Crystal record: IrCo4 (C2/m)

The starting structure is that of Co (Fm-3m), with 1/5 of the Co replaced by Ir in one ordered arrangement.

GPAW relaxed the cell in PBE, with GPAW's PBE PAW data sets, plane waves to 650 eV, Gaussian smearing of 0.1 eV. A copy was also relaxed with the machine-learned potential PET-OMat-S.

Computing times, on virtual CPUs of a shared server
Method | k-points | One run
PBE (GPAW) | 14×14×14 | 20 min on 8 CPUs
PET-OMat-S | n/a | under 1 s on 1 CPU
One run is the wall time to compute the 5-atom cell from scratch, at fixed geometry with those k-points, plus any analysis of its bands, orbitals and charges, which differs between methods.

The density of states is a broadened average over interpolated bands, and can be 20% or more from the value at the Fermi level itself. Bulk IrCo4 was computed with parallel spins. At its relaxed geometry under PBE, one antiparallel start ends about 150 meV per magnetic atom higher, and no other order was tried.

The crystal is monoclinic (C2/m). Its primitive cell in POSCAR format:
IrCo4
1.0
0 -2.5897 0
-4.2387 1.2949 0.0327
-1.1139 1.2949 -5.3717
Co Ir
4 1
Direct
0.6025 0.7963 0.4086
0.1952 0.5991 0.7913
0.8048 0.4009 0.2087
0.3975 0.2037 0.5914
0 0 0

Property | PBE | PET-OMat-S
Formation energy (eV/atom) | 0.050 | 0.040
Spin moment per atom (μB) | 1.39 | n/a
Volume per atom (Å³) | 11.81 | 11.72
Bulk modulus (GPa) | n/a | 170
Density of states at E_F (states/eV per atom) | 1.41 | n/a

It has no band gap in PBE, and the states at the Fermi level are mainly Co d.

At 0 K, PET-OMat-S finds no imaginary vibration in a supercell of 80 atoms. In PBE it is unstable against its elements.